Relaxed structures: GeO2

In GeO2, one O atom in 16 was replaced by H or Br. All runs used one cell of 24 atoms, in which the atoms and the lattice relaxed.

GeO2 (P41212), relaxed in PBEsol (our DFT code):
{"group": "P4_12_12", "cell": {"a": 4.983, "c": 7.19}, "sites": [["Ge", "4a", 0.1761, 0.8239, 0.75], ["O", "8b", 0.1678, 0.2258, 0.2922]]}

H substituting for O in GeO2 (P41212), 1 in 16, spin-polarized, relaxed in PBEsol (our DFT code):
24
Lattice="-5.1143 4.9608 0.0685 -5.1142 -4.9597 0.0531 -5.2014 0.0119 7.2817" pbc="T T T"
O -3.835 -0.824 0.244
O -9.189 -0.879 0.463
O -8.642 1.639 1.501
O -3.762 1.608 1.596
Ge -3.41 -1.584 1.799
Ge -8.648 -1.628 1.958
O -6.791 3.677 2.177
O -6.949 -1.336 2.254
H -4.577 -1.174 3.182
O -9.426 -1.147 3.462
Ge -11.129 -0.834 3.734
Ge -6.139 -0.881 3.766
O -6.416 0.851 4.047
O -11.359 0.882 4.07
O -6.74 -1.657 5.245
O -11.727 -1.576 5.209
Ge -6.828 1.677 5.536
Ge -11.954 1.567 5.581
O -8.531 -3.816 5.768
O -8.542 1.52 5.9
O -11.059 -3.73 7.034
O -11.089 1.104 7.031
Ge -9.369 0.902 7.32
Ge -14.476 0.848 7.361

H substituting for O in GeO2 (P41212), 1 in 16, spin-polarized, relaxed in r2SCAN (our DFT code):
24
Lattice="-5.1332 5.0376 0.161 -5.0252 -4.9246 0.0724 -5.2449 0.1222 7.3369" pbc="T T T"
Ge -4.166 0.952 0.12
O -3.797 -0.749 0.255
O -9.106 -0.812 0.552
O -8.471 1.725 1.434
Ge -3.367 -1.611 1.747
O -3.792 1.672 1.677
Ge -8.574 -1.539 2.047
O -6.805 3.822 2.265
O -6.882 -1.257 2.364
O -9.361 -1.002 3.517
H -4.665 -0.877 3.695
Ge -11.045 -0.668 3.828
Ge -6.17 -0.729 3.884
O -6.625 0.947 4.139
O -11.278 1.029 4.199
O -6.779 -1.605 5.281
O -11.62 -1.432 5.29
Ge -6.899 1.82 5.618
O -8.489 -3.813 5.737
Ge -11.949 1.705 5.672
O -8.578 1.752 6.08
O -10.981 -3.625 7.061
O -11.113 1.258 7.133
Ge -14.432 0.994 7.436

H substituting for O in GeO2 (P41212), 1 in 16, spin-polarized, relaxed in HSE06 (our DFT code):
24
Lattice="-5.2051 5.1251 0.1624 -5.1547 -5.0718 0.1058 -5.3696 0.0685 7.5373" pbc="T T T"
O -3.773 -0.652 0.264
O -9.285 -0.769 0.676
O -8.613 1.847 1.379
Ge -3.46 -1.594 1.727
O -3.895 1.791 1.66
Ge -8.804 -1.587 2.133
O -7.002 3.866 2.386
O -7.125 -1.333 2.513
O -9.645 -1.12 3.59
H -4.893 -1 3.865
Ge -6.396 -0.88 4.044
Ge -11.319 -0.824 3.96
O -6.85 0.782 4.36
O -11.539 0.857 4.385
O -6.997 -1.827 5.39
O -11.822 -1.666 5.395
Ge -12.169 1.585 5.844
Ge -7.003 1.768 5.775
O -8.604 -4.068 5.984
O -8.652 1.799 6.326
O -11.143 -3.769 7.214
O -11.241 1.227 7.267
Ge -9.549 1.104 7.646
Ge -14.678 0.948 7.659

H substituting for O in GeO2 (P41212), 1 in 16, spin-polarized, relaxed in LDA (CP2K):
24
Lattice="-5.0158 4.8647 0.0938 -4.935 -4.7799 0.0352 -5.0681 0.0859 7.0671" pbc="T T T"
Ge -4.109 0.853 0.071
O -3.781 -0.831 0.248
O -8.941 -0.848 0.423
O -8.387 1.587 1.468
O -3.679 1.542 1.604
Ge -3.273 -1.571 1.759
Ge -8.374 -1.538 1.904
O -6.584 3.664 2.097
O -6.7 -1.243 2.164
H -4.42 -1.03 3.182
O -9.112 -1.004 3.378
Ge -10.782 -0.656 3.619
Ge -5.94 -0.716 3.643
O -11.016 1.031 3.942
O -6.286 0.973 3.898
O -6.532 -1.482 5.098
O -11.417 -1.358 5.066
Ge -11.659 1.674 5.419
Ge -6.701 1.742 5.384
O -8.312 -3.613 5.531
O -8.381 1.568 5.741
O -10.77 -3.536 6.82
O -10.863 1.175 6.86
Ge -14.118 0.926 7.132

Br substituting for O in GeO2 (P41212), 1 in 16, spin-polarized, relaxed in PBEsol (our DFT code):
24
Lattice="-5.2321 5.0282 0.1564 -5.3384 -5.1415 0.1908 -5.5291 -0.0855 7.8238" pbc="T T T"
O -3.66 -0.65 0.123
O -9.564 -0.905 0.793
O -8.691 1.735 1.421
Ge -3.564 -1.551 1.698
O -3.992 1.697 1.69
Ge -9.127 -1.74 2.262
O -7.101 3.698 2.445
O -7.429 -1.467 2.687
O -9.927 -1.286 3.763
Ge -11.637 -1.053 4.126
Ge -6.915 -1.089 4.317
Br -4.649 -1.471 4.381
O -11.878 0.634 4.587
O -7.17 0.619 4.593
O -7.554 -2.035 5.642
O -12.063 -1.888 5.614
Ge -7.104 1.648 6.017
Ge -12.451 1.286 6.117
O -14.016 0.612 6.528
O -8.707 1.807 6.7
O -11.38 -3.935 7.515
O -11.377 1.091 7.478
Ge -9.675 0.947 7.881
Ge -14.946 0.655 8.017

Br substituting for O in GeO2 (P41212), 1 in 16, spin-polarized, relaxed in r2SCAN (our DFT code):
24
Lattice="-5.2732 5.0381 0.1799 -5.3891 -5.16 0.1958 -5.5978 -0.0759 7.8424" pbc="T T T"
O -3.676 -0.613 0.135
O -9.672 -0.879 0.867
O -8.724 1.763 1.366
Ge -3.599 -1.566 1.657
O -4.047 1.722 1.708
Ge -9.234 -1.748 2.301
O -7.224 3.739 2.476
O -7.559 -1.458 2.746
O -10.084 -1.314 3.765
Ge -11.773 -1.061 4.138
Ge -7.037 -1.098 4.368
Br -4.78 -1.434 4.45
O -11.994 0.608 4.624
O -7.366 0.578 4.687
O -7.692 -2.099 5.632
O -12.193 -1.93 5.589
Ge -7.173 1.662 6.043
Ge -12.548 1.267 6.147
O -14.038 0.509 6.626
O -8.698 1.87 6.846
O -11.4 -3.929 7.444
O -11.409 1.153 7.447
Ge -9.743 0.99 7.922
Ge -15.049 0.639 8.038

Br substituting for O in GeO2 (P41212), 1 in 16, spin-polarized, relaxed in HSE06 (our DFT code):
24
Lattice="-5.3302 5.1224 0.197 -5.4371 -5.2352 0.2067 -5.6701 -0.0665 7.9439" pbc="T T T"
O -3.713 -0.539 0.182
O -9.767 -0.784 0.963
O -8.8 1.884 1.316
Ge -3.641 -1.555 1.65
O -4.104 1.837 1.697
Ge -9.349 -1.725 2.352
O -7.361 3.854 2.539
O -7.689 -1.453 2.845
O -10.244 -1.358 3.801
Ge -11.919 -1.1 4.203
Br -4.895 -1.427 4.516
Ge -7.153 -1.15 4.471
O -12.11 0.548 4.749
O -7.528 0.499 4.857
O -12.347 -2.044 5.593
O -7.802 -2.224 5.671
Ge -7.248 1.662 6.123
Ge -12.659 1.254 6.246
O -14.103 0.461 6.8
O -8.726 1.925 6.994
O -11.442 -3.958 7.464
O -11.469 1.238 7.501
Ge -9.826 1.074 8.034
Ge -15.175 0.694 8.152

Br substituting for O in GeO2 (P41212), 1 in 16, spin-polarized, relaxed in LDA (CP2K):
24
Lattice="-5.1232 4.9059 0.147 -5.2356 -5.0252 0.1842 -5.4119 -0.0907 7.6612" pbc="T T T"
O -9.369 -0.93 0.753
O -8.524 1.647 1.415
Ge -3.5 -1.539 1.674
O -3.896 1.615 1.659
Ge -8.932 -1.733 2.203
O -6.949 3.599 2.388
O -7.263 -1.444 2.61
O -9.713 -1.259 3.673
Ge -11.393 -1.019 4.028
Ge -6.769 -1.043 4.206
Br -4.53 -1.437 4.339
O -11.638 0.64 4.474
O -6.999 0.638 4.469
O -7.402 -1.953 5.518
O -11.822 -1.82 5.503
Ge -6.954 1.621 5.892
Ge -12.207 1.273 5.981
O -13.745 0.615 6.38
O -8.534 1.734 6.556
O -11.154 1.064 7.317
O -11.16 -3.865 7.361
Ge -9.484 0.884 7.711
O -9.024 -0.774 7.768
Ge -14.647 0.606 7.849
